La3Se4Br (C2/m)

La3Se4Br was modelled from Bi3Se4Br (C2/m) by replacing Bi by La.

The geometry is from PBEsol (VASP, 450 eV cutoff) under symmetry constraints. Values from the machine-learned potential SevenNet-l3i5 follow a separate relaxation.

Computing times, on virtual CPUs of a shared server
Method | k-points | One run
PBEsol (VASP) | 6×6×2 | 5.8 min on 8 CPUs
SevenNet-l3i5 | n/a | under 1 s on 1 CPU
One run is the wall time to compute the 16-atom cell from scratch, at fixed geometry with those k-points, plus any analysis of its bands, orbitals and charges, which differs between methods.

An atom moved by 1.1 Å as the cell relaxed, so its bonds may not be those that it was built with. The cell's proportions changed by 38% as it relaxed. The formation energy's elemental references include the Br2 molecule.

Method | Band gap (eV) | Formation energy (eV/atom) | Volume per atom (Å³) | Harmonic-mean electron mass (m_e)
PBEsol | 0.55 | −1.887 | 30.56 | 0.640
SevenNet-l3i5 | n/a | −1.934 | 32.46 | n/a

In PBEsol the gap is indirect; the valence edge is mainly Se p; the conduction edge is mainly La d. The hybrid HSE06@PBE in the program GPAW has no result, as it didn't converge within the allowed steps.

At 0 K, SevenNet-l3i5 finds almost no stiffness against one strain.

Monoclinic, C2/m (No. 12), with a = 18.713 Å, b = 4.217 Å, c = 14.355 Å, β = 120.3°
Se 4i (0.4209, 0, 0.5122), 4i (0.7172, 0, 0.0883), 4i (0.0767, 0, 0.7068), 4i (0.2694, 0, 0.6320)
Br 4i (0.5110, 0, 0.1527)
La 4i (0.8739, 0, 0.0738), 4i (0.3053, 0, 0.2902), 4i (0.1199, 0, 0.3941)